Computed properties of Ni3Cu2Ga (P-3m1)

The starting structure is a calculated one from the Alexandria database (agm003434146).

Method
Structure relaxed by r2SCAN in our DFT code. Also run on that structure: the hybrid HSE06 (our DFT code). Relaxed separately: PBEsol (our DFT code) and the machine-learned potential PET-OMat-S.

Computing times, on virtual CPUs of a shared AMD EPYC server
Method | k-points | One run
r2SCAN (our DFT code) | 12×12×8 | 71 s on 1 CPU
r2SCAN (VASP) | 12×12×8 | not given
PBEsol (our DFT code) | 12×12×8 | 40 s on 1 CPU
r2SCAN (our DFT code, second run) | 12×12×8 | 43 s on 1 CPU
v2-sregTM (VASP) | 12×12×8 | not given
HSE06 (our DFT code) | 11×11×8 | 61 s on 8 CPUs
HSE12s (our DFT code) | 11×11×8 | 54 s on 8 CPUs
PET-OMat-S | n/a | under 1 s on 1 CPU
One run is the wall time to compute the 6-atom cell from scratch, at fixed geometry with those k-points, plus any analysis of its bands, orbitals and charges, which differs between methods.

The properties listed below are for a state with no moment on Ni. HSE06 tends to make a metal's bands too wide and its moments too large, so a GGA is often nearer to measurement. The density of states is a broadened average over interpolated bands, and can be 20% or more from the value at the Fermi level itself. The k-mesh alone can make changes of about 3% in the density of states, so its trend here is hardly resolved.

Structure
data_Ni3Cu2Ga
_symmetry_space_group_name_H-M 'P-3m1'
_symmetry_Int_Tables_number 164
_cell_length_a 3.98
_cell_length_b 3.98
_cell_length_c 4.883
_cell_angle_alpha 90
_cell_angle_beta 90
_cell_angle_gamma 120
loop_
_atom_site_label
_atom_site_fract_x
_atom_site_fract_y
_atom_site_fract_z
Ni1 0 0 0
Ni2 0.3333 0.6667 0.3394
Cu1 0.6667 0.3333 0.1564
Ga1 0 0 0.5

Properties
Property | r2SCAN | HSE06 | PBEsol | PET-OMat-S
Formation energy (eV/atom) | −0.144 | n/a | −0.179 | −0.159
Volume per atom (Å³) | 11.17 | n/a | 11.09 | 11.54
Density of states at E_F (states/eV per atom) | 0.47 | 0.26 | 0.50 | n/a
Highest phonon at Γ (cm⁻¹) | n/a | n/a | 271 | 257

It has no band gap in r2SCAN, and the states at the Fermi level are mainly Ni d. It has none in HSE06 or HSE12s either.

Stability
At 0 K, PBEsol finds it unstable against strain.